Relaxed structures: MoFePt2

In MoFePt2, every Pt atom was replaced by Ni or Cu. Each began in the structure of MoFePt2, and the atoms and the lattice relaxed within its symmetry.

MoFeCu2 (Pmmm), held on the lattice of MoFePt2, spin-polarized, relaxed in PBEsol (VASP):
{"group": "Pmmm", "cell": {"a": 2.705, "b": 3.909, "c": 5.339}, "sites": [["Cu", "2t", 0.5, 0.5, 0.2442], ["Fe", "1a", 0, 0, 0], ["Mo", "1c", 0, 0, 0.5]]}
